Tetragonal PdPtNi2GeSi from first principles

This crystal was built from Pt2Ni2GeSi (P4mm) by replacing 50% of the Pt by Pd in an ordered pattern.

How was it computed?
The geometry is from r2SCAN (our DFT code, 500 eV cutoff) under symmetry constraints. Values from the hybrid HSE06 (our DFT code), PBEsol (our DFT code) and the machine-learned potential MACE-MPA-0 follow a separate relaxation.

Computing times, on virtual CPUs of a shared AMD EPYC server
Method | k-points | One run
r2SCAN (our DFT code) | 11×11×6 | 62 s on 1 CPU
r2SCAN (VASP) | 11×11×6 | not given
PBEsol (our DFT code) | 11×11×6 | 44 s on 1 CPU
r2SCAN+rVV10 (our DFT code) | 11×11×6 | 42 s on 1 CPU
HSE06 (our DFT code) | 9×9×5 | 58 s on 4 CPUs
MACE-MPA-0 | n/a | under 1 s on 1 CPU
PBEsol+DMFT (w2dynamics) | 12×12×8 | not given
One run is the wall time to compute the 6-atom cell from scratch, at fixed geometry with those k-points, plus any analysis of its bands, orbitals and charges, which differs between methods. DMFT's k-points and times are for primitive cells, which can have fewer atoms, and one run covers its bands and all the iterations of its loop.

The properties listed below are for a state with no moment on Ni. HSE06 tends to make a metal's bands too wide and its moments too large, so a GGA is often nearer to measurement. The density of states is a broadened average over interpolated bands, and can be 20% or more from the value at the Fermi level itself.

Where are the atoms?
The crystal is tetragonal (P4mm). Its primitive cell in extended XYZ format, in Å:
6
Lattice="2.5284 0 2.5284 2.5284 0 -2.5284 0 6.1236 0" pbc="T T T"
Si 2.528 1.442 0
Ni 1.264 6.122 1.264
Ni 1.264 6.122 -1.264
Ge 0 4.577 0
Pt 0 2.113 0
Pd 2.528 3.793 0

What does the calculation predict?
Property | r2SCAN | HSE06 | PBEsol | MACE-MPA-0
Formation energy (eV/atom) | −0.543 | −0.668 | −0.601 | −0.529
Volume per atom (Å³) | 13.05 | 12.93 | 12.89 | 13.39
Bulk modulus (GPa) | n/a | 205 | 210 | 167
Density of states at E_F (states/eV per atom) | 0.17 | 0.11 | 0.17 | n/a
Shear modulus (GPa) | n/a | 76 | 66 | 36
Debye temperature from elasticity (K) | n/a | 372 | 349 | 261
Highest phonon at Γ (cm⁻¹) | 414 | 415 | 416 | 391

It has no band gap in r2SCAN. It has none in HSE06 either. Dynamical mean-field theory (PBEsol+DMFT in w2dynamics; U = 8.5 eV and J = 0.93 eV on Ni d; U = 5.1 eV and J = 0.7 eV on Pd d) describes the paramagnet at 600 K. Such results depend on U and J. The paramagnet is a Fermi liquid. It has a mass enhancement of 1.1 and no large unscreened d moment.

What is known of its stability?
At 0 K, r2SCAN finds no imaginary vibration at the zone centre.